Relaxed structures: YPS

In YPS, one Y atom in 16 (site 2 of 2) was replaced by Ti or Sr. All runs used one cell of 48 atoms, in which the atoms and the lattice relaxed.

YPS (Pnma), relaxed in r2SCAN+D3(BJ):
{"group": "Pnma", "cell": {"a": 5.343, "b": 5.305, "c": 16.645}, "sites": [["P", "8d", 0.2059, 0.5378, 0.5026], ["S", "4c", 0.0101, 0.25, 0.1838], ["S", "4c", 0.0142, 0.75, 0.3111], ["Y", "4c", 0.0135, 0.25, 0.3533], ["Y", "4c", 0.0154, 0.75, 0.1378]]}

Ti substituting for Y (site 2 of 2) in YPS (Pnma), 1 in 16, relaxed in r2SCAN:
48
Lattice="-5.3412 5.279 0.002 5.3412 5.279 -0.002 0.0062 -5.279 -16.6594" pbc="T T T"
P 1.133 -2.45 -16.607
P -4.208 -0.19 -16.605
P 1.133 -0.187 -16.607
P 1.133 2.826 -16.607
Y -2.73 1.32 -14.365
Y 2.591 1.32 -14.367
Y -0.063 -1.312 -14.219
Y -0.063 3.952 -14.219
S -2.718 -1.319 -13.584
S 2.623 -1.32 -13.586
S -0.058 -3.959 -13.424
S -0.059 1.32 -13.403
S 2.485 1.32 -11.455
S -0.055 -1.193 -11.363
S -2.589 1.32 -11.441
S -0.055 3.832 -11.363
Y -2.747 3.956 -10.791
Y 2.594 3.963 -10.793
Ti -0.075 1.32 -10.603
Y -0.086 6.599 -10.592
P -1.509 -0.161 -8.405
P 1.502 0.199 -8.383
P 1.502 2.44 -8.383
P -1.509 2.8 -8.405
P 3.776 2.843 -8.42
P -1.565 5.075 -8.418
P -3.764 2.443 -8.335
P 1.577 5.475 -8.337
Y 0.081 -1.319 -6.054
Y 0.081 3.958 -6.054
Y -2.596 1.32 -5.905
Y 2.735 1.32 -5.919
S 0.06 1.32 -5.277
S 0.052 6.599 -5.294
S -2.6 3.963 -5.21
S 2.741 3.955 -5.212
S 0.07 3.96 -3.146
S -2.614 6.599 -3.074
S 2.725 6.599 -3.073
S 0.07 9.237 -3.146
Y 0.072 1.32 -2.406
Y 0.069 6.599 -2.408
Y -2.591 3.959 -2.268
Y 2.751 3.959 -2.27
P -1.123 2.451 -0.008
P -1.124 5.468 -0.005
P 4.218 5.468 -0.01
P -1.124 7.73 -0.005

Ti substituting for Y (site 2 of 2) in YPS (Pnma), 1 in 16, relaxed in PBEsol:
48
Lattice="-5.2478 5.1995 0.0011 5.2478 5.1995 -0.0011 0.0036 -5.1995 -16.4373" pbc="T T T"
P 1.148 -2.441 -16.393
P -4.1 -0.159 -16.392
P 1.148 -0.155 -16.393
P -1.139 0.158 -16.434
P -1.139 2.442 -16.434
P 1.148 2.755 -16.393
Y -2.685 1.3 -14.165
Y 2.542 1.3 -14.168
Y -0.07 -1.292 -14.051
Y -0.07 3.891 -14.051
S -2.682 -1.3 -13.388
S 2.566 -1.3 -13.389
S -0.065 -3.9 -13.253
S -0.065 1.3 -13.194
S -2.549 1.3 -11.286
S 2.427 1.3 -11.294
S -0.065 -1.169 -11.221
S -0.065 3.768 -11.221
Y -2.706 3.896 -10.618
Y 2.542 3.903 -10.62
Y -0.082 6.499 -10.466
Ti -0.071 1.3 -10.434
P -1.44 -0.123 -8.294
P 1.431 0.169 -8.28
P 1.431 2.431 -8.28
P -1.44 2.723 -8.294
P 3.754 2.773 -8.301
P -1.493 5.026 -8.3
P -3.742 2.434 -8.236
P 1.506 5.365 -8.237
Y 0.079 -1.299 -5.977
Y 0.079 3.899 -5.977
Y -2.544 1.3 -5.859
Y 2.692 1.3 -5.874
S 0.067 1.3 -5.194
S 0.06 6.499 -5.21
S -2.552 3.903 -5.141
S 2.696 3.896 -5.142
S 0.072 3.901 -3.108
S -2.56 6.499 -3.051
S 0.072 9.098 -3.108
S 2.686 6.499 -3.048
Y 0.075 1.3 -2.352
Y 0.073 6.499 -2.353
Y -2.546 3.9 -2.245
Y 2.702 3.9 -2.246
P -1.141 2.442 -0.002
P 4.106 5.357 -0.003

Ti substituting for Y (site 2 of 2) in YPS (Pnma), 1 in 16, relaxed in r2SCAN+D3(BJ):
48
Lattice="-5.3061 5.2474 0.0019 5.3061 5.2474 -0.0019 0.006 -5.2474 -16.5577" pbc="T T T"
P 1.136 -2.442 -16.509
P -4.17 -0.182 -16.507
P 1.136 -0.179 -16.509
P 1.136 2.803 -16.509
Y -2.716 1.312 -14.28
Y 2.57 1.312 -14.282
Y -0.068 -1.304 -14.139
Y -0.068 3.928 -14.139
S -2.706 -1.312 -13.499
S 2.6 -1.312 -13.5
S -0.062 -3.936 -13.342
S -0.064 1.312 -13.314
S -2.578 1.312 -11.37
S 2.463 1.312 -11.382
S -0.06 -1.184 -11.294
S -0.06 3.808 -11.294
Y -2.735 3.932 -10.72
Y 2.571 3.939 -10.722
Ti -0.077 1.312 -10.523
Y -0.088 6.559 -10.528
P -1.488 -0.151 -8.354
P -1.488 2.775 -8.354
P 3.763 2.822 -8.367
P -1.543 5.049 -8.365
P 1.48 0.192 -8.334
P -3.75 2.434 -8.287
P 1.48 2.431 -8.334
P 1.556 5.437 -8.289
Y 0.084 -1.311 -6.022
Y 0.084 3.935 -6.022
Y -2.573 1.312 -5.876
Y 2.722 1.312 -5.891
S 0.057 6.559 -5.26
S 0.065 1.312 -5.243
S -2.579 3.94 -5.179
S 2.727 3.931 -5.18
S 0.074 3.937 -3.129
S -2.591 6.559 -3.059
S 2.713 6.559 -3.057
S 0.074 9.182 -3.129
Y 0.076 1.312 -2.385
Y 0.074 6.559 -2.387
Y -2.57 3.936 -2.251
Y 2.736 3.936 -2.253
P -1.126 2.443 -0.006
P -1.127 5.429 -0.003
P 4.18 5.428 -0.008
P -1.127 7.69 -0.003

Sr substituting for Y (site 2 of 2) in YPS (Pnma), 1 in 16, spin-polarized, relaxed in r2SCAN:
48
Lattice="-5.4156 5.3598 -0.0022 5.4156 5.3598 0.0022 -0.0068 -5.3598 -16.8521" pbc="T T T"
P 1.093 -2.469 -16.821
P -4.323 -0.211 -16.823
P 1.093 -0.215 -16.824
P 1.093 2.894 -16.824
Y -2.791 1.34 -14.543
Y 2.624 1.34 -14.541
Y -0.064 -1.339 -14.389
Y -0.064 4.019 -14.389
S -2.751 -1.339 -13.796
S 2.664 -1.341 -13.794
S -0.077 1.34 -13.773
S -0.078 -4.02 -13.744
S -2.881 1.34 -11.644
S 2.707 1.34 -11.646
S -0.038 -1.417 -11.55
S -0.038 4.097 -11.55
Y -2.76 4.016 -10.986
Y 2.655 4.024 -10.983
Y -0.095 6.7 -10.817
Sr -0.091 1.34 -10.747
P -1.676 -0.25 -8.473
P -1.676 2.93 -8.473
P 3.771 2.894 -8.471
P -1.644 5.146 -8.473
P 1.635 0.229 -8.259
P -3.827 2.461 -8.298
P 1.635 2.451 -8.259
P 1.589 5.579 -8.296
Y 0.094 -1.339 -6.059
Y 0.094 4.018 -6.059
Y -2.646 1.34 -5.881
Y 2.781 1.34 -5.85
S 0.037 1.34 -5.319
S 0.045 6.7 -5.308
S -2.622 4.017 -5.212
S 2.794 4.022 -5.209
S 0.078 4.018 -3.183
S 0.078 9.381 -3.183
S -2.665 6.7 -3.067
S 2.754 6.7 -3.075
Y 0.065 1.34 -2.474
Y 0.07 6.7 -2.474
Y -2.625 4.019 -2.316
Y 2.791 4.021 -2.314
P -1.098 2.468 -0.067
P -1.097 5.572 -0.073
P 4.318 5.572 -0.065
P -1.097 7.828 -0.073

Sr substituting for Y (site 2 of 2) in YPS (Pnma), 1 in 16, spin-polarized, relaxed in r2SCAN+D3(BJ):
48
Lattice="-5.3835 5.3313 -0.003 5.3835 5.3313 0.003 -0.0092 -5.3313 -16.744" pbc="T T T"
P 1.089 -2.46 -16.714
P -4.294 -0.206 -16.717
P 1.09 -0.209 -16.717
P 1.09 2.875 -16.717
Y -2.783 1.333 -14.455
Y 2.6 1.333 -14.453
Y -0.073 -1.332 -14.296
Y -0.073 3.998 -14.296
S -0.087 -3.998 -13.652
S -2.745 -1.332 -13.708
S 2.639 -1.334 -13.705
S -0.085 1.333 -13.681
S -2.871 1.333 -11.569
S 2.679 1.333 -11.571
S -0.047 -1.408 -11.472
S -0.047 4.073 -11.472
Y -2.755 3.995 -10.912
Y 2.629 4.002 -10.909
Sr -0.098 1.333 -10.675
Y -0.105 6.664 -10.735
P -1.661 -0.246 -8.423
P -1.661 2.912 -8.423
P 3.753 2.874 -8.421
P -1.63 5.123 -8.424
P 1.619 0.223 -8.208
P 1.619 2.442 -8.208
P -3.808 2.451 -8.243
P 1.575 5.546 -8.24
Y 0.099 -1.331 -6.027
Y 0.099 3.997 -6.027
Y -2.623 1.333 -5.844
Y 2.771 1.333 -5.817
S 0.044 1.333 -5.287
S 0.052 6.664 -5.277
S -2.6 3.996 -5.18
S 2.784 4.001 -5.177
S 0.084 3.997 -3.164
S 0.084 9.331 -3.164
S 2.745 6.664 -3.054
S -2.641 6.664 -3.048
Y 0.072 1.333 -2.457
Y 0.076 6.664 -2.458
Y -2.604 3.998 -2.297
Y 2.779 3.999 -2.294
P -1.096 2.459 -0.064
P -1.095 5.538 -0.07
P 4.287 5.538 -0.061
P -1.095 7.79 -0.07
